Relaxed structures: B2NAs

In B2NAs, every As atom was replaced by P or Sb. Each began in the structure of B2NAs, and the atoms and the lattice relaxed within its symmetry.

B2NP (R3m), held on the lattice of B2NAs, relaxed in PBE (VASP):
{"group": "R3m", "cell": {"a": 3.033, "c": 14.959}, "sites": [["B", "3a", 0, 0, 0.5122], ["B", "3a", 0, 0, 0.9902], ["N", "3a", 0, 0, 0.621], ["P", "3a", 0, 0, 0.1266]]}
